Relaxed structures from a DFT study of interstitial Fe in MoS2 (P63/mmc)

They can include metastable forms and reference structures, such as a clean host or a free molecule. Learned potentials proposed many of the starting structures, and made any amorphous part.

A periodic cell (FeMo38S76, charge +1, atomic moments summing to 2.8 μB), relaxed in r2SCAN+rVV10:
115
Lattice="-11.1062 -8.2442 0 1.5866 -13.7404 0 -3.1732 -5.4962 12.4361" pbc="T T T"
Fe -7.93 -6.41 0.418
S -7.968 -21.087 1.625
S -9.525 -18.317 1.594
S -6.347 -18.281 1.626
S -7.938 -15.57 1.588
S -4.752 -15.57 1.589
S -1.581 -15.569 1.582
S -9.52 -12.825 1.581
S -6.346 -12.83 1.583
S -3.173 -12.824 1.581
S -0.006 -12.818 1.589
S -11.105 -10.081 1.588
S -7.933 -10.081 1.594
S -4.761 -10.084 1.589
S -1.592 -10.072 1.583
S -6.312 -7.348 1.627
S -3.169 -7.325 1.589
S -0.001 -7.327 1.581
S -4.756 -4.578 1.594
S -1.586 -4.58 1.581
Mo -9.521 -14.653 3.139
Mo -6.345 -14.658 3.141
Mo -3.169 -14.651 3.14
Mo 0.002 -14.652 3.141
Mo -11.107 -11.91 3.139
Mo -7.932 -11.912 3.14
Mo -4.758 -11.913 3.14
Mo -1.592 -11.905 3.141
Mo -3.175 -9.158 3.142
Mo -0.003 -9.156 3.141
Mo -1.583 -6.411 3.139
Mo -3.169 -3.661 3.14
Mo -6.346 -20.151 3.206
Mo -9.537 -20.14 3.159
Mo -7.95 -17.393 3.159
Mo -4.741 -17.393 3.158
Mo -9.519 -9.178 3.158
Mo -6.346 -9.18 3.159
Mo -4.742 -6.401 3.159
S -7.949 -21.076 4.721
S -9.533 -18.312 4.714
S -6.346 -18.303 4.721
S -3.16 -18.312 4.713
S -11.107 -15.57 4.695
S -7.937 -15.561 4.704
S -4.753 -15.56 4.704
S -1.584 -15.57 4.694
S -9.521 -12.826 4.694
S -6.346 -12.829 4.695
S -3.173 -12.824 4.698
S -0.014 -12.824 4.704
S -11.115 -10.085 4.702
S -7.933 -10.091 4.712
S -4.753 -10.088 4.704
S -1.59 -10.074 4.696
S -6.332 -7.337 4.721
S -3.161 -7.331 4.704
S -1.586 -4.581 4.695
S -11.123 -22.878 7.714
S -9.519 -20.144 7.745
S -6.342 -20.146 7.748
S -11.107 -17.411 7.745
S -7.93 -17.41 7.749
S -4.765 -17.403 7.748
S -1.613 -17.399 7.714
S -12.702 -14.682 7.714
S -9.509 -14.682 7.714
S -6.339 -14.66 7.745
S -3.178 -14.651 7.744
S -11.106 -11.908 7.695
S -7.904 -11.904 7.714
S -4.751 -11.908 7.748
S -1.59 -11.901 7.748
S -6.338 -9.158 7.745
S -3.176 -9.166 7.748
S -9.5 -9.139 7.715
S -4.765 -6.415 7.746
Mo -9.52 -23.786 9.236
Mo -12.719 -12.84 9.237
Mo -9.493 -12.841 9.236
Mo -11.108 -21.064 9.296
Mo -7.931 -21.065 9.296
Mo -12.695 -18.319 9.306
Mo -9.52 -18.319 9.305
Mo -6.346 -18.321 9.308
Mo -3.177 -18.321 9.296
Mo -11.106 -15.57 9.283
Mo -7.931 -15.576 9.296
Mo -4.758 -15.574 9.304
Mo -1.584 -15.573 9.282
Mo -6.341 -12.825 9.296
Mo -3.171 -12.824 9.306
Mo -7.935 -10.079 9.283
Mo -4.76 -10.08 9.306
Mo -6.348 -7.33 9.305
Mo -3.176 -7.333 9.296
S -11.105 -11.908 10.709
S -11.094 -22.906 10.831
S -7.943 -22.906 10.83
S -1.575 -17.41 10.831
S -12.693 -14.643 10.831
S -9.519 -14.643 10.831
S -7.943 -11.915 10.831
S -12.689 -20.151 10.861
S -9.519 -20.152 10.856
S -6.348 -20.154 10.861
S -11.106 -17.392 10.855
S -7.932 -17.4 10.861
S -4.756 -17.405 10.861
S -6.346 -14.656 10.856
S -3.162 -14.662 10.854
S -4.76 -11.912 10.861
S -6.356 -9.166 10.855
S -3.175 -9.158 10.861
S -4.759 -6.412 10.856

A periodic cell (FeMo38S76, charge +2, atomic moments summing to 3.8 μB), relaxed in r2SCAN+rVV10:
115
Lattice="-11.1062 -8.2442 0 1.5866 -13.7404 0 -3.1732 -5.4962 12.4361" pbc="T T T"
Fe -1.546 -2.67 0.003
S -7.926 -21.066 1.561
S -9.521 -18.333 1.561
S -6.349 -18.321 1.56
S -7.949 -15.579 1.564
S -4.786 -15.575 1.557
S -1.599 -15.586 1.565
S -9.527 -12.835 1.581
S -6.364 -12.827 1.562
S -3.191 -12.82 1.554
S 0 -12.833 1.563
S -11.089 -10.111 1.594
S -7.926 -10.081 1.566
S -4.768 -10.082 1.559
S -1.592 -10.09 1.558
S -6.345 -7.332 1.561
S -3.18 -7.347 1.562
S -0.001 -7.348 1.567
S -4.764 -4.589 1.565
S -1.573 -4.589 1.583
Mo -9.52 -20.163 3.118
Mo -6.344 -20.152 3.116
Mo -7.938 -17.412 3.117
Mo -4.764 -17.405 3.116
Mo -9.528 -14.669 3.128
Mo -6.361 -14.661 3.116
Mo -3.199 -14.653 3.107
Mo -0.002 -14.658 3.127
Mo -7.94 -11.912 3.127
Mo -4.771 -11.912 3.113
Mo -1.595 -11.922 3.113
Mo -9.504 -9.153 3.119
Mo -6.347 -9.164 3.118
Mo -3.18 -9.175 3.114
Mo -0.005 -9.178 3.116
Mo -4.761 -6.42 3.119
Mo -1.593 -6.441 3.119
Mo -3.184 -3.68 3.132
Mo -11.097 -11.93 3.163
S -7.927 -21.069 4.675
S -9.523 -18.333 4.672
S -6.349 -18.322 4.672
S -3.183 -18.328 4.678
S -11.118 -15.596 4.678
S -7.939 -15.585 4.677
S -4.77 -15.569 4.67
S -1.605 -15.572 4.668
S -9.512 -12.843 4.698
S -6.352 -12.83 4.675
S -3.187 -12.833 4.668
S -0.006 -12.832 4.675
S -11.099 -10.071 4.684
S -7.931 -10.073 4.679
S -4.764 -10.085 4.673
S -1.593 -10.094 4.67
S -6.348 -7.332 4.674
S -3.178 -7.348 4.674
S -1.599 -4.607 4.688
S -6.358 -20.14 7.741
S -11.102 -22.897 7.767
S -9.517 -20.151 7.763
S -11.098 -17.41 7.769
S -7.929 -17.397 7.762
S -4.75 -17.384 7.761
S -1.582 -17.388 7.764
S -12.688 -14.655 7.763
S -9.52 -14.659 7.768
S -6.346 -14.649 7.766
S -3.167 -14.645 7.768
S -11.107 -11.909 7.767
S -7.941 -11.911 7.765
S -4.757 -11.909 7.761
S -1.574 -11.903 7.77
S -9.522 -9.168 7.762
S -6.356 -9.172 7.752
S -3.157 -9.164 7.77
S -4.751 -6.39 7.754
Mo -9.52 -23.817 9.323
Mo -11.097 -21.069 9.325
Mo -7.929 -21.069 9.312
Mo -12.67 -18.328 9.331
Mo -9.508 -18.321 9.323
Mo -6.34 -18.314 9.31
Mo -3.168 -18.291 9.319
Mo -11.104 -15.576 9.324
Mo -7.93 -15.569 9.322
Mo -4.758 -15.559 9.322
Mo -1.581 -15.562 9.325
Mo -12.695 -12.821 9.322
Mo -9.523 -12.828 9.324
Mo -6.348 -12.819 9.32
Mo -3.167 -12.815 9.324
Mo -7.947 -10.084 9.32
Mo -4.761 -10.082 9.307
Mo -6.362 -7.318 9.276
Mo -3.165 -7.32 9.31
S -4.789 -6.404 10.844
S -11.1 -22.899 10.881
S -7.939 -22.899 10.874
S -12.677 -20.161 10.883
S -9.505 -20.155 10.877
S -6.344 -20.149 10.858
S -11.084 -17.407 10.882
S -7.919 -17.403 10.874
S -4.761 -17.386 10.872
S -1.581 -17.388 10.879
S -12.691 -14.653 10.875
S -9.518 -14.66 10.879
S -6.347 -14.648 10.877
S -3.17 -14.645 10.88
S -11.108 -11.909 10.88
S -7.941 -11.914 10.878
S -4.761 -11.904 10.874
S -3.172 -9.164 10.874
S -6.352 -9.138 10.855

A periodic cell (FeMo18S36, charge +2, atomic moments summing to 3.7 μB), relaxed in r2SCAN+rVV10:
55
Lattice="9.5196 0 0 4.7598 8.2442 0 0 0 12.4361" pbc="T T T"
Fe 6.349 7.272 0.446
S 1.608 0.922 1.634
S 4.773 0.866 1.623
S 7.936 0.866 1.617
S 3.184 3.605 1.635
S 6.353 3.607 1.619
S 9.527 3.614 1.621
S 4.701 6.316 1.635
S 7.993 6.34 1.639
S 11.108 6.367 1.633
Mo 3.201 1.775 3.192
Mo 6.351 1.777 3.17
Mo 9.506 1.78 3.177
Mo 4.771 4.505 3.191
Mo 7.93 4.507 3.181
Mo 11.108 4.524 3.179
Mo 6.345 7.27 3.2
Mo 9.533 7.292 3.192
Mo 12.685 7.286 3.187
S 1.59 0.866 4.732
S 4.78 0.871 4.747
S 7.937 0.869 4.74
S 3.177 3.611 4.742
S 6.356 3.602 4.745
S 9.527 3.61 4.735
S 4.762 6.358 4.739
S 7.938 6.357 4.736
S 11.114 6.359 4.74
S 3.196 1.841 7.71
S 6.361 1.831 7.728
S 9.523 1.843 7.71
S 4.768 4.562 7.709
S 7.951 4.564 7.71
S 11.118 4.577 7.726
S 6.36 7.328 7.711
S 9.546 7.331 7.71
S 12.689 7.33 7.71
Mo 1.602 0.956 9.246
Mo 4.743 6.395 9.244
Mo 7.981 6.396 9.245
Mo 4.773 0.917 9.277
Mo 7.953 0.917 9.276
Mo 3.189 3.665 9.279
Mo 6.364 3.67 9.276
Mo 9.536 3.666 9.279
Mo 11.121 6.414 9.279
S 6.355 7.327 10.694
S 3.183 1.833 10.826
S 6.36 1.83 10.832
S 9.534 1.835 10.829
S 4.768 4.579 10.823
S 7.949 4.578 10.828
S 11.118 4.578 10.837
S 9.532 7.322 10.825
S 12.704 7.322 10.823

A periodic cell (FeMo18S36, charge +2, atomic moments summing to 3.8 μB), relaxed in r2SCAN+rVV10:
55
Lattice="9.5196 0 0 4.7598 8.2442 0 0 0 12.4361" pbc="T T T"
S 1.55 0.888 1.491
S 4.733 0.872 1.492
S 7.924 0.889 1.49
S 3.144 3.656 1.5
S 6.328 3.655 1.501
S 9.497 3.652 1.518
S 4.735 6.392 1.51
S 7.902 6.37 1.503
S 11.088 6.371 1.503
Mo 3.124 1.811 3.024
Mo 6.341 1.808 3.02
Mo 9.49 7.253 3.045
Mo 9.493 1.807 3.058
Mo 7.904 4.549 3.077
Mo 11.081 4.549 3.076
Mo 4.732 4.554 3.058
Mo 6.321 7.303 3.059
Mo 12.662 7.303 3.058
S 4.738 0.871 4.499
S 1.564 0.898 4.604
S 7.908 0.898 4.603
S 3.17 3.627 4.62
S 6.301 3.623 4.617
S 9.496 3.636 4.625
S 4.735 6.394 4.614
S 7.905 6.383 4.618
S 11.088 6.384 4.62
Fe 4.751 1.866 6.465
S 9.514 1.819 7.824
S 3.049 1.873 7.847
S 6.461 1.871 7.846
S 4.754 4.56 7.802
S 7.939 4.589 7.807
S 11.088 4.592 7.802
S 6.329 7.318 7.802
S 12.699 7.318 7.797
S 9.513 7.354 7.775
Mo 4.759 0.948 9.34
Mo 7.933 6.428 9.345
Mo 11.104 6.43 9.344
Mo 1.559 0.892 9.382
Mo 7.959 0.891 9.383
Mo 3.156 3.694 9.378
Mo 6.358 3.69 9.38
Mo 9.52 3.669 9.365
Mo 4.758 6.401 9.354
S 3.164 1.833 10.911
S 6.347 1.828 10.914
S 9.516 1.829 10.938
S 4.754 4.577 10.928
S 7.943 4.6 10.917
S 11.089 4.603 10.918
S 6.339 7.303 10.92
S 12.689 7.302 10.921
S 9.517 7.358 10.885

A periodic cell (FeMo18S36, charge +2, net moment 4 μB), relaxed in HSE06:
55
Lattice="9.5196 0 0 4.7598 8.2442 0 0 0 12.4361" pbc="T T T"
S 1.589 0.868 1.618
S 4.757 0.882 1.588
S 7.931 0.889 1.602
S 3.17 3.634 1.585
S 6.348 3.637 1.583
S 9.519 3.635 1.596
S 4.776 6.386 1.612
S 7.935 6.379 1.603
S 11.103 6.379 1.596
Mo 3.181 1.805 3.116
Mo 6.329 1.805 3.115
Mo 9.515 1.806 3.14
Mo 4.755 4.532 3.115
Mo 7.928 4.542 3.129
Mo 11.104 4.543 3.126
Mo 9.517 7.295 3.129
Mo 12.681 7.288 3.137
Mo 6.356 7.283 3.158
S 1.598 0.893 4.666
S 4.76 0.894 4.658
S 7.92 0.889 4.658
S 3.179 3.63 4.658
S 6.336 3.627 4.658
S 9.52 3.635 4.666
S 4.754 6.365 4.665
S 7.946 6.372 4.675
S 11.106 6.378 4.666
S 6.333 1.836 7.748
S 3.173 1.83 7.756
S 9.525 1.843 7.757
S 4.758 4.573 7.756
S 7.942 4.581 7.765
S 11.099 4.578 7.765
S 6.358 7.319 7.764
S 9.519 7.314 7.764
S 12.681 7.314 7.756
Mo 1.597 0.92 9.285
Mo 4.762 0.913 9.293
Mo 7.923 0.925 9.265
Mo 3.175 3.664 9.296
Mo 6.351 3.666 9.293
Mo 9.524 3.676 9.307
Mo 4.764 6.402 9.282
Mo 7.95 6.403 9.308
Mo 11.098 6.403 9.306
S 3.176 1.829 10.827
S 6.344 1.829 10.82
S 9.503 1.822 10.81
S 4.76 4.573 10.826
S 7.931 4.571 10.839
S 11.109 4.574 10.837
S 6.348 7.319 10.82
S 9.522 7.326 10.834
S 12.69 7.34 10.804
Fe 4.76 8.225 12.429

A periodic cell (FeMo18S36, charge +1, net moment 3 μB), relaxed in HSE06:
55
Lattice="9.5196 0 0 4.7598 8.2442 0 0 0 12.4361" pbc="T T T"
Fe 3.175 1.835 0.397
S 7.931 0.922 1.649
S 6.348 3.666 1.647
S 9.52 3.666 1.645
S 4.763 6.409 1.648
S 7.934 6.413 1.645
S 11.103 6.411 1.646
S 1.547 0.895 1.681
S 4.796 0.898 1.681
S 3.175 3.704 1.681
Mo 3.168 1.827 3.222
Mo 6.355 1.839 3.191
Mo 9.502 1.838 3.191
Mo 4.77 4.583 3.191
Mo 7.931 4.579 3.175
Mo 11.09 4.585 3.191
Mo 6.343 7.309 3.191
Mo 9.516 7.31 3.19
Mo 12.688 7.325 3.179
S 1.575 0.909 4.727
S 4.769 0.911 4.726
S 7.931 0.911 4.723
S 3.173 3.674 4.726
S 6.358 3.671 4.723
S 9.511 3.669 4.722
S 4.755 6.413 4.723
S 7.933 6.403 4.722
S 11.109 6.414 4.723
S 3.174 1.832 7.702
S 6.367 1.839 7.717
S 9.5 1.837 7.717
S 4.778 4.593 7.717
S 7.934 4.58 7.737
S 11.09 4.593 7.716
S 6.341 7.308 7.717
S 9.524 7.307 7.715
S 12.693 7.327 7.739
Mo 1.566 0.904 9.222
Mo 4.789 0.903 9.221
Mo 3.177 3.697 9.221
Mo 7.936 0.921 9.267
Mo 6.349 3.666 9.264
Mo 9.526 3.665 9.263
Mo 4.766 6.413 9.267
Mo 7.937 6.419 9.263
Mo 11.107 6.413 9.266
S 3.173 1.831 10.666
S 6.337 1.825 10.791
S 9.529 1.824 10.79
S 4.75 4.574 10.791
S 7.934 4.58 10.8
S 11.116 4.575 10.792
S 6.346 7.338 10.791
S 9.521 7.337 10.792
S 12.692 7.326 10.803

A periodic cell (FeMo18S36, net moment 2 μB), relaxed in HSE06:
55
Lattice="9.5196 0 0 4.7598 8.2442 0 0 0 12.4361" pbc="T T T"
Fe 3.15 1.821 0.448
S 1.485 0.86 1.583
S 7.935 0.924 1.639
S 6.348 3.666 1.639
S 9.513 3.673 1.629
S 4.764 6.411 1.638
S 7.938 6.402 1.628
S 11.105 6.413 1.638
S 4.811 0.902 1.652
S 3.185 3.715 1.651
Mo 3.191 1.843 3.182
Mo 6.358 1.839 3.178
Mo 9.496 1.853 3.176
Mo 4.77 4.586 3.177
Mo 7.929 4.577 3.165
Mo 11.082 4.584 3.176
Mo 6.354 7.296 3.173
Mo 9.511 7.303 3.176
Mo 12.69 7.326 3.165
S 1.6 0.923 4.691
S 4.763 0.91 4.705
S 7.938 0.914 4.709
S 3.169 3.671 4.705
S 6.353 3.669 4.71
S 9.51 3.673 4.708
S 4.761 6.418 4.707
S 7.936 6.401 4.707
S 11.106 6.413 4.704
S 3.173 1.832 7.725
S 6.364 1.838 7.732
S 9.506 1.835 7.736
S 4.775 4.591 7.734
S 11.093 4.59 7.733
S 6.343 7.315 7.735
S 9.523 7.311 7.732
S 7.935 4.581 7.75
S 12.693 7.328 7.751
Mo 1.572 0.908 9.25
Mo 4.785 0.906 9.244
Mo 3.177 3.691 9.245
Mo 7.936 0.921 9.282
Mo 6.349 3.666 9.279
Mo 9.526 3.665 9.279
Mo 4.766 6.414 9.281
Mo 7.937 6.419 9.278
Mo 11.107 6.413 9.28
S 3.18 1.835 10.717
S 6.337 1.825 10.808
S 9.526 1.825 10.81
S 4.752 4.575 10.807
S 7.934 4.58 10.814
S 11.114 4.577 10.807
S 6.345 7.335 10.809
S 9.522 7.335 10.808
S 12.692 7.326 10.816

A periodic cell (FeMo18S36, charge -1, net moment 1 μB), relaxed in HSE06:
55
Lattice="9.5196 0 0 4.7598 8.2442 0 0 0 12.4361" pbc="T T T"
Fe 3.17 1.827 0.498
S 1.482 0.877 1.557
S 4.838 0.909 1.567
S 7.923 0.925 1.622
S 3.19 3.707 1.579
S 6.352 3.667 1.618
S 9.511 3.669 1.606
S 4.754 6.4 1.612
S 7.931 6.397 1.597
S 11.113 6.41 1.606
Mo 3.172 1.834 3.133
Mo 7.933 4.579 3.141
Mo 11.089 4.58 3.14
Mo 6.344 7.296 3.142
Mo 9.512 7.308 3.131
Mo 12.688 7.324 3.141
Mo 9.491 1.848 3.156
Mo 6.36 1.852 3.17
Mo 4.779 4.581 3.162
S 1.596 0.916 4.662
S 4.748 0.914 4.668
S 7.936 0.914 4.694
S 3.171 3.657 4.67
S 6.361 3.676 4.694
S 9.518 3.674 4.681
S 4.765 6.418 4.684
S 7.938 6.413 4.67
S 11.098 6.412 4.669
S 3.175 1.834 7.761
S 6.359 1.842 7.759
S 9.507 1.84 7.758
S 4.774 4.585 7.762
S 7.936 4.581 7.776
S 11.095 4.586 7.763
S 6.346 7.313 7.758
S 9.522 7.312 7.759
S 12.693 7.328 7.773
Mo 1.571 0.907 9.274
Mo 4.782 0.904 9.274
Mo 7.936 0.923 9.304
Mo 3.176 3.689 9.28
Mo 6.353 3.668 9.305
Mo 9.525 3.665 9.307
Mo 4.766 6.414 9.304
Mo 7.936 6.418 9.306
Mo 11.107 6.413 9.303
S 3.165 1.822 10.815
S 6.337 1.825 10.833
S 9.529 1.823 10.835
S 4.753 4.577 10.834
S 7.936 4.581 10.842
S 11.115 4.578 10.837
S 6.344 7.339 10.834
S 9.523 7.336 10.835
S 12.693 7.329 10.839

A periodic cell (FeMo18S36, charge -2), relaxed in HSE06:
55
Lattice="9.5196 0 0 4.7598 8.2442 0 0 0 12.4361" pbc="T T T"
Fe 3.162 1.823 0.566
S 1.542 0.895 1.488
S 4.796 0.909 1.49
S 3.183 3.697 1.487
S 7.931 0.928 1.59
S 6.346 3.665 1.577
S 9.52 3.667 1.575
S 4.764 6.408 1.588
S 7.934 6.411 1.575
S 11.108 6.413 1.591
Mo 3.167 1.827 3.098
Mo 6.346 1.847 3.126
Mo 9.509 1.846 3.126
Mo 4.771 4.572 3.124
Mo 7.93 4.577 3.112
Mo 11.092 4.57 3.12
Mo 6.354 7.312 3.124
Mo 9.504 7.317 3.121
Mo 12.691 7.326 3.11
S 1.599 0.923 4.635
S 4.742 0.923 4.634
S 3.171 3.646 4.635
S 7.933 6.408 4.65
S 11.109 6.414 4.646
S 7.931 0.912 4.655
S 6.351 3.668 4.655
S 9.515 3.668 4.652
S 4.757 6.414 4.652
S 3.174 1.834 7.803
S 6.351 1.838 7.789
S 9.515 1.837 7.788
S 4.768 4.579 7.792
S 7.936 4.58 7.8
S 11.1 4.581 7.791
S 6.348 7.321 7.787
S 9.519 7.322 7.79
S 12.694 7.329 7.795
Mo 1.582 0.913 9.318
Mo 4.769 0.913 9.321
Mo 7.936 0.923 9.328
Mo 3.175 3.676 9.324
Mo 6.351 3.666 9.33
Mo 9.527 3.663 9.332
Mo 4.767 6.413 9.327
Mo 7.936 6.419 9.33
Mo 11.107 6.414 9.323
S 3.166 1.829 10.931
S 6.338 1.828 10.862
S 9.529 1.823 10.864
S 4.755 4.576 10.862
S 7.936 4.58 10.865
S 11.113 4.581 10.863
S 6.346 7.337 10.864
S 9.523 7.333 10.861
S 12.694 7.328 10.86

A periodic cell (FeMo18S36, charge +2, net moment 4 μB), relaxed in DD-RSH-CAM:
55
Lattice="9.5196 0 0 4.7598 8.2442 0 0 0 12.4361" pbc="T T T"
S 4.758 0.884 1.61
S 7.927 0.889 1.64
S 3.172 3.633 1.608
S 6.348 3.636 1.605
S 9.519 3.633 1.618
S 4.77 6.379 1.645
S 7.933 6.38 1.622
S 11.104 6.38 1.619
S 1.594 0.877 1.652
Mo 3.184 1.805 3.143
Mo 6.327 1.806 3.141
Mo 4.755 4.53 3.141
Mo 11.104 4.543 3.149
Mo 9.516 1.807 3.171
Mo 7.928 4.543 3.151
Mo 6.356 7.283 3.182
Mo 9.516 7.295 3.151
Mo 12.68 7.286 3.168
S 1.6 0.894 4.693
S 4.761 0.892 4.683
S 7.919 0.89 4.687
S 3.179 3.63 4.682
S 6.339 3.628 4.682
S 9.52 3.639 4.69
S 4.756 6.364 4.692
S 7.946 6.372 4.696
S 11.101 6.376 4.69
S 3.178 1.832 7.732
S 6.332 1.836 7.726
S 9.523 1.844 7.73
S 4.759 4.569 7.732
S 7.94 4.579 7.74
S 11.1 4.578 7.74
S 6.36 7.318 7.735
S 9.518 7.316 7.739
S 12.678 7.314 7.729
Mo 7.923 0.924 9.24
Mo 1.599 0.922 9.254
Mo 4.762 0.913 9.271
Mo 3.175 3.665 9.274
Mo 6.351 3.665 9.271
Mo 9.524 3.678 9.281
Mo 4.762 6.401 9.252
Mo 7.951 6.402 9.281
Mo 11.095 6.402 9.279
S 3.175 1.828 10.804
S 6.346 1.828 10.8
S 9.508 1.829 10.777
S 4.76 4.575 10.804
S 7.931 4.572 10.817
S 11.107 4.575 10.814
S 6.352 7.319 10.782
S 9.521 7.324 10.812
S 12.685 7.331 10.77
Fe 4.76 8.225 12.429

A periodic cell (FeMo18S36, charge +1, net moment 3 μB), relaxed in DD-RSH-CAM:
55
Lattice="9.5196 0 0 4.7598 8.2442 0 0 0 12.4361" pbc="T T T"
Fe 3.179 1.839 0.37
S 1.546 0.894 1.705
S 4.798 0.897 1.704
S 7.931 0.923 1.661
S 3.174 3.707 1.703
S 6.347 3.666 1.66
S 9.521 3.666 1.659
S 4.763 6.409 1.661
S 7.934 6.414 1.658
S 11.102 6.41 1.658
Mo 3.168 1.827 3.244
Mo 6.357 1.838 3.206
Mo 9.5 1.837 3.206
Mo 4.77 4.585 3.206
Mo 7.931 4.579 3.187
Mo 11.09 4.587 3.206
Mo 6.341 7.308 3.205
Mo 9.518 7.309 3.205
Mo 12.687 7.324 3.192
S 1.572 0.908 4.743
S 4.772 0.91 4.742
S 7.931 0.91 4.736
S 3.173 3.676 4.742
S 6.36 3.672 4.736
S 9.509 3.67 4.735
S 4.753 6.414 4.736
S 7.933 6.402 4.735
S 11.11 6.414 4.736
S 3.173 1.832 7.68
S 6.371 1.841 7.703
S 9.496 1.838 7.704
S 4.781 4.596 7.703
S 7.934 4.581 7.728
S 11.086 4.595 7.702
S 6.34 7.304 7.704
S 9.524 7.303 7.702
S 12.692 7.327 7.73
Mo 1.563 0.902 9.201
Mo 4.792 0.902 9.2
Mo 3.177 3.7 9.2
Mo 7.936 0.921 9.257
Mo 6.349 3.666 9.253
Mo 9.526 3.665 9.252
Mo 4.766 6.413 9.257
Mo 7.937 6.419 9.252
Mo 11.105 6.412 9.255
S 3.174 1.831 10.627
S 6.334 1.823 10.778
S 9.532 1.823 10.778
S 4.747 4.572 10.778
S 7.934 4.58 10.789
S 11.118 4.573 10.779
S 6.345 7.341 10.778
S 9.521 7.34 10.779
S 12.691 7.326 10.792

A periodic cell (FeMo18S36, net moment 2 μB), relaxed in DD-RSH-CAM:
55
Lattice="9.5196 0 0 4.7598 8.2442 0 0 0 12.4361" pbc="T T T"
Fe 3.208 1.861 0.388
S 1.528 0.881 1.695
S 4.828 0.873 1.69
S 7.933 0.925 1.676
S 3.168 3.748 1.684
S 6.345 3.663 1.672
S 9.513 3.67 1.667
S 4.761 6.412 1.671
S 7.933 6.394 1.665
S 11.101 6.411 1.673
Mo 6.363 1.844 3.22
Mo 3.184 1.855 3.22
Mo 9.493 1.852 3.217
Mo 4.776 4.592 3.214
Mo 7.925 4.57 3.199
Mo 11.075 4.591 3.216
Mo 6.347 7.279 3.215
Mo 9.507 7.286 3.215
Mo 12.686 7.324 3.201
S 1.592 0.912 4.728
S 4.76 0.907 4.739
S 7.936 0.913 4.748
S 3.171 3.68 4.742
S 6.352 3.67 4.748
S 9.506 3.67 4.747
S 4.755 6.415 4.748
S 7.931 6.391 4.747
S 11.106 6.415 4.744
S 3.174 1.832 7.679
S 6.374 1.844 7.696
S 9.498 1.837 7.699
S 4.784 4.596 7.697
S 7.934 4.58 7.719
S 11.084 4.594 7.694
S 6.341 7.308 7.698
S 9.523 7.299 7.691
S 12.691 7.327 7.721
Mo 1.563 0.903 9.205
Mo 4.795 0.892 9.189
Mo 3.172 3.705 9.193
Mo 6.352 3.668 9.246
Mo 9.524 3.665 9.247
Mo 4.764 6.415 9.249
Mo 7.935 6.416 9.246
Mo 11.105 6.412 9.247
Mo 7.936 0.919 9.251
S 3.175 1.829 10.649
S 6.331 1.822 10.77
S 9.529 1.824 10.774
S 4.746 4.574 10.769
S 7.934 4.58 10.783
S 11.117 4.572 10.772
S 6.345 7.338 10.772
S 9.519 7.339 10.772
S 12.69 7.325 10.786

A periodic cell (FeMo18S36, charge -1, net moment 1 μB), relaxed in DD-RSH-CAM:
55
Lattice="9.5196 0 0 4.7598 8.2442 0 0 0 12.4361" pbc="T T T"
Fe 3.149 1.814 0.44
S 1.428 0.831 1.586
S 4.865 0.888 1.641
S 9.513 3.67 1.646
S 7.934 6.402 1.644
S 7.922 0.925 1.661
S 6.36 3.673 1.659
S 3.201 3.755 1.654
S 4.757 6.404 1.656
S 11.108 6.412 1.656
Mo 3.135 1.805 3.188
Mo 9.485 1.848 3.198
Mo 6.385 1.865 3.216
Mo 4.809 4.603 3.213
Mo 7.937 4.58 3.184
Mo 11.081 4.584 3.188
Mo 6.342 7.293 3.191
Mo 9.511 7.303 3.187
Mo 12.687 7.323 3.187
S 1.574 0.91 4.722
S 4.756 0.927 4.708
S 7.938 0.913 4.744
S 3.183 3.656 4.704
S 6.369 3.679 4.744
S 9.521 3.676 4.725
S 4.764 6.424 4.739
S 7.94 6.41 4.722
S 11.099 6.41 4.718
S 3.199 1.846 7.721
S 6.374 1.846 7.723
S 9.504 1.837 7.718
S 4.788 4.597 7.723
S 7.933 4.581 7.735
S 11.068 4.604 7.705
S 6.344 7.312 7.717
S 9.524 7.281 7.703
S 12.684 7.322 7.74
Mo 4.824 0.84 9.22
Mo 1.562 0.903 9.22
Mo 3.143 3.756 9.219
Mo 7.94 0.916 9.266
Mo 6.366 3.677 9.267
Mo 9.518 3.67 9.266
Mo 4.763 6.42 9.265
Mo 7.938 6.412 9.266
Mo 11.091 6.404 9.269
S 3.19 1.837 10.656
S 6.347 1.824 10.786
S 9.532 1.821 10.788
S 4.754 4.585 10.785
S 7.932 4.58 10.807
S 11.096 4.583 10.809
S 6.344 7.345 10.788
S 9.518 7.314 10.812
S 12.686 7.323 10.803

A periodic cell (FeMo18S36, charge -2), relaxed in DD-RSH-CAM:
55
Lattice="9.5196 0 0 4.7598 8.2442 0 0 0 12.4361" pbc="T T T"
Fe 3.164 1.827 0.566
S 1.537 0.894 1.487
S 4.804 0.904 1.49
S 3.183 3.708 1.487
S 7.931 0.926 1.594
S 6.347 3.665 1.581
S 9.519 3.666 1.575
S 4.765 6.408 1.592
S 7.933 6.409 1.575
S 11.108 6.413 1.592
Mo 3.167 1.83 3.108
Mo 6.348 1.845 3.13
Mo 9.509 1.846 3.128
Mo 4.771 4.574 3.128
Mo 7.931 4.577 3.114
Mo 11.091 4.57 3.122
Mo 6.356 7.313 3.127
Mo 9.502 7.315 3.123
Mo 12.691 7.324 3.113
S 1.598 0.924 4.639
S 4.743 0.921 4.637
S 3.17 3.65 4.638
S 11.106 6.413 4.647
S 7.932 0.912 4.659
S 6.351 3.668 4.657
S 9.515 3.667 4.654
S 4.759 6.415 4.655
S 7.93 6.407 4.652
S 3.175 1.835 7.803
S 6.352 1.838 7.785
S 9.514 1.837 7.785
S 4.771 4.58 7.788
S 7.937 4.579 7.799
S 11.099 4.581 7.787
S 6.347 7.318 7.784
S 9.521 7.321 7.788
S 12.694 7.328 7.793
Mo 1.577 0.91 9.312
Mo 4.774 0.91 9.317
Mo 7.935 0.923 9.327
Mo 3.175 3.683 9.32
Mo 6.352 3.663 9.326
Mo 9.529 3.661 9.331
Mo 4.767 6.413 9.326
Mo 7.936 6.421 9.329
Mo 11.107 6.412 9.321
S 3.163 1.832 10.917
S 6.336 1.828 10.863
S 9.529 1.822 10.864
S 4.756 4.576 10.861
S 7.935 4.58 10.863
S 11.113 4.581 10.863
S 6.346 7.337 10.862
S 9.524 7.333 10.86
S 12.693 7.328 10.859
